Relaxed structures: MoAsF

Sheets with different numbers of (0001) layers were taken from layered MoAsF, stacked as in the bulk. Indices refer to the conventional cell of the ordered crystal (R3m). Each sheet stands free in vacuum, and its atoms and in-plane lattice relaxed.

A sheet of MoAsF (R3m), 3 layers, relaxed in PBE+D3(BJ) (GPAW):
9
Lattice="3.0243 0 0 -1.5122 2.6192 0 0 0 28.1812" pbc="T T F"
F 0 1.746 6.423
Mo 0 0 7.764
As 0 1.746 9.605
F 1.512 0.873 12.507
Mo 0 1.746 13.841
As 1.512 0.873 15.678
F 0 0 18.574
Mo 1.512 0.873 19.907
As 0 0 21.75
